Relaxed structures: CuCl2

Sheets with different numbers of (001) layers were taken from layered CuCl2, stacked as in the bulk. Each sheet stands free in vacuum, and its atoms and in-plane lattice relaxed.

CuCl2 (C2/m), spin-polarized, relaxed in r2SCAN+D3(BJ) (VASP):
{"group": "C2/m", "cell": {"a": 6.746, "b": 3.3, "c": 6.487, "beta": 118.56}, "sites": [["Cl", "4i", 0.2266, 0.5, 0.238], ["Cu", "2a", 0, 0, 0]]}

A sheet of CuCl2 (C2/m), 1 layer, spin-polarized, relaxed in r2SCAN+D3(BJ) (VASP):
3
Lattice="3.7542 -0.0114 0 -1.4379 2.9659 0 0 0 15.7389" pbc="T T F"
Cl -0.02 1.822 6.501
Cu 0 0 7.869
Cl 2.336 1.133 9.237

A sheet of CuCl2 (C2/m), 2 layers, spin-polarized, relaxed in r2SCAN+D3(BJ) (VASP):
6
Lattice="3.7567 -0.0107 0 -1.4383 2.9667 0 0 0 21.4094" pbc="T T F"
Cl -0.028 1.819 6.462
Cu 2.308 2.951 7.828
Cl 2.327 1.128 9.191
Cl 0.559 0.271 12.218
Cu 2.896 1.404 13.581
Cl 1.475 2.547 14.947

A sheet of CuCl2 (C2/m), 3 layers, spin-polarized, relaxed in r2SCAN+D3(BJ) (VASP):
9
Lattice="3.7554 -0.0115 0 -1.4384 2.967 0 0 0 27.08" pbc="T T F"
Cl -0.024 1.821 6.442
Cu 2.31 2.952 7.808
Cl 2.328 1.128 9.17
Cl 0.553 0.268 12.18
Cu 2.884 1.398 13.54
Cl 1.46 2.54 14.9
Cl -0.314 1.68 17.91
Cu 2.02 2.811 19.272
Cl 2.037 0.987 20.638
